Relaxed structures: Ga2AlB2P5

In Ga2AlB2P5, every Al atom was replaced by In or Sb. Each began in the structure of Ga2AlB2P5, and the atoms and the lattice relaxed within its symmetry.

Ga2AlB2P5 (Cm), relaxed in PBEsol (our DFT code):
{"group": "Cm", "cell": {"a": 18.89, "b": 3.55, "c": 5.058, "beta": 105.45}, "sites": [["Al", "2a", 0.2878, 0.5, 0.7894], ["B", "2a", 0.1082, 0.5, 0.6209], ["B", "2a", 0.1909, 0, 0.2034], ["Ga", "2a", 0.0133, 0, 0.0151], ["Ga", "2a", 0.4002, 0, 0.3975], ["P", "2a", 0.0148, 0.5, 0.729], ["P", "2a", 0.1133, 0, 0.4061], ["P", "2a", 0.186, 0.5, 0.9792], ["P", "2a", 0.2848, 0, 0.4959], ["P", "2a", 0.4008, 0.5, 0.1134]]}

Ga2AlB2P5 (Cm), relaxed in SOGGA11 (VASP):
{"group": "Cm", "cell": {"a": 19.021, "b": 3.538, "c": 5.039, "beta": 105.21}, "sites": [["Al", "2a", 0.2865, 0.5, 0.7899], ["B", "2a", 0.1093, 0.5, 0.6226], ["B", "2a", 0.1903, 0, 0.203], ["Ga", "2a", 0.0144, 0, 0.0194], ["Ga", "2a", 0.4, 0, 0.4006], ["P", "2a", 0.0161, 0.5, 0.7251], ["P", "2a", 0.1146, 0, 0.4106], ["P", "2a", 0.1853, 0.5, 0.9808], ["P", "2a", 0.2834, 0, 0.4928], ["P", "2a", 0.4001, 0.5, 0.1053]]}

Ga2AlB2P5 (Cm), relaxed in r2SCANh+SOC (our DFT code):
{"group": "Cm", "cell": {"a": 18.914, "b": 3.565, "c": 5.071, "beta": 105.46}, "sites": [["Al", "2a", 0.2884, 0.5, 0.789], ["B", "2a", 0.1078, 0.5, 0.6214], ["B", "2a", 0.1914, 0, 0.2048], ["Ga", "2a", 0.0125, 0, 0.0135], ["Ga", "2a", 0.4002, 0, 0.3963], ["P", "2a", 0.0143, 0.5, 0.7301], ["P", "2a", 0.1126, 0, 0.4031], ["P", "2a", 0.1868, 0.5, 0.9777], ["P", "2a", 0.2854, 0, 0.4989], ["P", "2a", 0.4006, 0.5, 0.1152]]}

Ga2InB2P5 (Cm), relaxed in SOGGA11 (VASP):
{"group": "Cm", "cell": {"a": 19.536, "b": 3.569, "c": 5.105, "beta": 105.13}, "sites": [["B", "2a", 0.1063, 0.5, 0.5894], ["B", "2a", 0.1866, 0, 0.1697], ["Ga", "2a", 0.0182, 0, 0.0137], ["Ga", "2a", 0.4029, 0, 0.404], ["In", "2a", 0.2863, 0.5, 0.7735], ["P", "2a", 0.0159, 0.5, 0.3026], ["P", "2a", 0.1145, 0, 0.8112], ["P", "2a", 0.1774, 0.5, 0.3727], ["P", "2a", 0.2836, 0, 0.1161], ["P", "2a", 0.4084, 0.5, 0.6969]]}

Ga2InB2P5 (Cm), relaxed in r2SCAN (our DFT code):
{"group": "Cm", "cell": {"a": 19.285, "b": 3.62, "c": 5.16, "beta": 105.5}, "sites": [["B", "2a", 0.1053, 0.5, 0.5879], ["B", "2a", 0.1886, 0, 0.1729], ["Ga", "2a", 0.0153, 0, 0.0151], ["Ga", "2a", 0.4024, 0, 0.4095], ["In", "2a", 0.2883, 0.5, 0.7831], ["P", "2a", 0.0139, 0.5, 0.2932], ["P", "2a", 0.1124, 0, 0.8167], ["P", "2a", 0.1807, 0.5, 0.3825], ["P", "2a", 0.2855, 0, 0.1042], ["P", "2a", 0.4075, 0.5, 0.6849]]}

Ga2InB2P5 (Cm), relaxed in HSE06 (our DFT code):
{"group": "Cm", "cell": {"a": 19.282, "b": 3.611, "c": 5.154, "beta": 105.49}, "sites": [["B", "2a", 0.1057, 0.5, 0.5887], ["B", "2a", 0.1884, 0, 0.1728], ["Ga", "2a", 0.0157, 0, 0.0152], ["Ga", "2a", 0.4023, 0, 0.4091], ["In", "2a", 0.2879, 0.5, 0.7822], ["P", "2a", 0.0144, 0.5, 0.2953], ["P", "2a", 0.1128, 0, 0.8157], ["P", "2a", 0.1806, 0.5, 0.381], ["P", "2a", 0.285, 0, 0.1035], ["P", "2a", 0.4072, 0.5, 0.6864]]}

Ga2InB2P5 (Cm), relaxed in LDA (CP2K):
{"group": "Cm", "cell": {"a": 19.108, "b": 3.572, "c": 5.102, "beta": 105.47}, "sites": [["B", "2a", 0.1057, 0.5, 0.59], ["B", "2a", 0.1882, 0, 0.1736], ["Ga", "2a", 0.0159, 0, 0.0149], ["Ga", "2a", 0.4023, 0, 0.4072], ["In", "2a", 0.2879, 0.5, 0.7811], ["P", "2a", 0.0145, 0.5, 0.2954], ["P", "2a", 0.113, 0, 0.8155], ["P", "2a", 0.1801, 0.5, 0.3803], ["P", "2a", 0.285, 0, 0.1053], ["P", "2a", 0.4075, 0.5, 0.6865]]}

Ga2SbB2P5 (Cm), relaxed in r2SCAN (our DFT code):
{"group": "Cm", "cell": {"a": 22.5, "b": 3.549, "c": 4.851, "beta": 91.0}, "sites": [["B", "2a", 0.106, 0.5, 0.426], ["B", "2a", 0.1728, 0, 0.9374], ["Ga", "2a", 0.02, 0, 0.9192], ["Ga", "2a", 0.4498, 0, 0.3166], ["P", "2a", 0.03, 0.5, 0.6229], ["P", "2a", 0.1071, 0, 0.2008], ["P", "2a", 0.1701, 0.5, 0.7079], ["P", "2a", 0.2542, 0, 0.0982], ["P", "2a", 0.4188, 0.5, 0.0658], ["Sb", "2a", 0.2711, 0.5, 0.4552]]}

Ga2SbB2P5 (Cm), relaxed in HSE06 (our DFT code):
{"group": "Cm", "cell": {"a": 23.475, "b": 3.541, "c": 4.843, "beta": 95.27}, "sites": [["B", "2a", 0.33, 0.5, 0.8998], ["B", "2a", 0.3939, 0, 0.422], ["Ga", "2a", 0.0448, 0.5, 0.3945], ["Ga", "2a", 0.4768, 0.5, 0.9605], ["P", "2a", 0.0746, 0, 0.1574], ["P", "2a", 0.2518, 0.5, 0.0202], ["P", "2a", 0.3325, 0, 0.6725], ["P", "2a", 0.3928, 0.5, 0.1978], ["P", "2a", 0.4669, 0, 0.6568], ["Sb", "2a", 0.2359, 0, 0.3686]]}

Ga2SbB2P5 (Cm), relaxed in r2SCANh+SOC (our DFT code):
{"group": "Cm", "cell": {"a": 22.53, "b": 3.541, "c": 4.847, "beta": 90.93}, "sites": [["B", "2a", 0.1061, 0.5, 0.4257], ["B", "2a", 0.1726, 0, 0.9367], ["Ga", "2a", 0.0203, 0, 0.9195], ["Ga", "2a", 0.4503, 0, 0.3179], ["P", "2a", 0.0302, 0.5, 0.6231], ["P", "2a", 0.1071, 0, 0.2006], ["P", "2a", 0.17, 0.5, 0.707], ["P", "2a", 0.2537, 0, 0.0983], ["P", "2a", 0.4194, 0.5, 0.0673], ["Sb", "2a", 0.2704, 0.5, 0.4539]]}

Ga2SbB2P5 (Cm), relaxed in LDA (CP2K):
{"group": "Cm", "cell": {"a": 22.23, "b": 3.504, "c": 4.765, "beta": 95.47}, "sites": [["B", "2a", 0.3264, 0.5, 0.8983], ["B", "2a", 0.3939, 0, 0.4229], ["Ga", "2a", 0.0523, 0.5, 0.3983], ["Ga", "2a", 0.4807, 0.5, 0.9668], ["P", "2a", 0.0843, 0, 0.1567], ["P", "2a", 0.2434, 0.5, 0.0084], ["P", "2a", 0.3298, 0, 0.673], ["P", "2a", 0.3922, 0.5, 0.1989], ["P", "2a", 0.4704, 0, 0.6588], ["Sb", "2a", 0.2267, 0, 0.3679]]}

Ga2SbB2P5 (Cm), held on the lattice of Ga2AlB2P5, relaxed in PBEsol (our DFT code):
{"group": "Cm", "cell": {"a": 18.89, "b": 3.551, "c": 5.058, "beta": 105.44}, "sites": [["B", "2a", 0.1064, 0.5, 0.6255], ["B", "2a", 0.1851, 0, 0.2051], ["Ga", "2a", 0.0225, 0, 0.0228], ["Ga", "2a", 0.406, 0, 0.3841], ["P", "2a", 0.0152, 0.5, 0.733], ["P", "2a", 0.1152, 0, 0.4319], ["P", "2a", 0.1669, 0.5, 0.0049], ["P", "2a", 0.2875, 0, 0.4346], ["P", "2a", 0.4111, 0.5, 0.1084], ["Sb", "2a", 0.2841, 0.5, 0.7997]]}

Ga2SbB2P5 (Cm), held on the lattice of Ga2AlB2P5, relaxed in SOGGA11 (VASP):
{"group": "Cm", "cell": {"a": 19.031, "b": 3.537, "c": 5.036, "beta": 105.18}, "sites": [["B", "2a", 0.107, 0.5, 0.6283], ["B", "2a", 0.1844, 0, 0.2059], ["Ga", "2a", 0.0234, 0, 0.0276], ["Ga", "2a", 0.4057, 0, 0.3867], ["P", "2a", 0.0157, 0.5, 0.7294], ["P", "2a", 0.1165, 0, 0.438], ["P", "2a", 0.1676, 0.5, 0.0048], ["P", "2a", 0.2862, 0, 0.4272], ["P", "2a", 0.4107, 0.5, 0.101], ["Sb", "2a", 0.2826, 0.5, 0.8012]]}

Ga2SbB2P5 (Cm), held on the lattice of Ga2AlB2P5, relaxed in r2SCAN (our DFT code):
{"group": "Cm", "cell": {"a": 18.939, "b": 3.574, "c": 5.076, "beta": 105.45}, "sites": [["B", "2a", 0.1056, 0.5, 0.6267], ["B", "2a", 0.1852, 0, 0.2061], ["Ga", "2a", 0.0213, 0, 0.0204], ["Ga", "2a", 0.4062, 0, 0.3839], ["P", "2a", 0.0146, 0.5, 0.7343], ["P", "2a", 0.1142, 0, 0.4282], ["P", "2a", 0.1678, 0.5, 0.0034], ["P", "2a", 0.2881, 0, 0.4363], ["P", "2a", 0.4114, 0.5, 0.1129], ["Sb", "2a", 0.2857, 0.5, 0.7978]]}

Ga2SbB2P5 (Cm), held on the lattice of Ga2AlB2P5, relaxed in HSE06 (our DFT code):
{"group": "Cm", "cell": {"a": 18.941, "b": 3.565, "c": 5.071, "beta": 105.45}, "sites": [["B", "2a", 0.1063, 0.5, 0.6295], ["B", "2a", 0.1856, 0, 0.2098], ["Ga", "2a", 0.0225, 0, 0.0211], ["Ga", "2a", 0.406, 0, 0.3788], ["P", "2a", 0.0145, 0.5, 0.7314], ["P", "2a", 0.1149, 0, 0.432], ["P", "2a", 0.1662, 0.5, 0.0087], ["P", "2a", 0.2883, 0, 0.4384], ["P", "2a", 0.4107, 0.5, 0.1045], ["Sb", "2a", 0.285, 0.5, 0.7955]]}

Ga2SbB2P5 (Cm), held on the lattice of Ga2AlB2P5, relaxed in LDA (CP2K):
{"group": "Cm", "cell": {"a": 18.758, "b": 3.531, "c": 5.024, "beta": 105.44}, "sites": [["B", "2a", 0.1063, 0.5, 0.625], ["B", "2a", 0.1849, 0, 0.2042], ["Ga", "2a", 0.0221, 0, 0.0222], ["Ga", "2a", 0.4061, 0, 0.3859], ["P", "2a", 0.0154, 0.5, 0.7338], ["P", "2a", 0.1148, 0, 0.4304], ["P", "2a", 0.1673, 0.5, 0.0032], ["P", "2a", 0.2873, 0, 0.4348], ["P", "2a", 0.4112, 0.5, 0.1111], ["Sb", "2a", 0.2846, 0.5, 0.7994]]}
